Relaxed structures: SnSi3

In SnSi3, a fraction x of the Sn atoms was replaced by Ge. Every composition used one cell of 12 atoms with 3 of these sites, and the atoms and the lattice relaxed.

Sn2GeSi9 (P31m), relaxed in PBE (GPAW):
{"group": "P31m", "cell": {"a": 6.935, "c": 6.626}, "sites": [["Ge", "1a", 0, 0, 0.0632], ["Si", "1a", 0, 0, 0.4355], ["Si", "2b", "1/3", "2/3", 0.4589], ["Si", "3c", 0, 0.6712, 0.5628], ["Si", "3c", 0, 0.6845, 0.922], ["Sn", "2b", "1/3", "2/3", 0.0645]]}

SnGe2Si9 (P31m), relaxed in r2SCAN (our DFT code):
{"group": "P31m", "cell": {"a": 6.79, "c": 6.483}, "sites": [["Ge", "2b", "1/3", "2/3", 0.9368], ["Si", "1a", 0, 0, 0.5374], ["Si", "2b", "1/3", "2/3", 0.5627], ["Si", "3c", 0, 0.6472, 0.072], ["Si", "3c", 0, 0.6619, 0.4372], ["Sn", "1a", 0, 0, 0.9357]]}
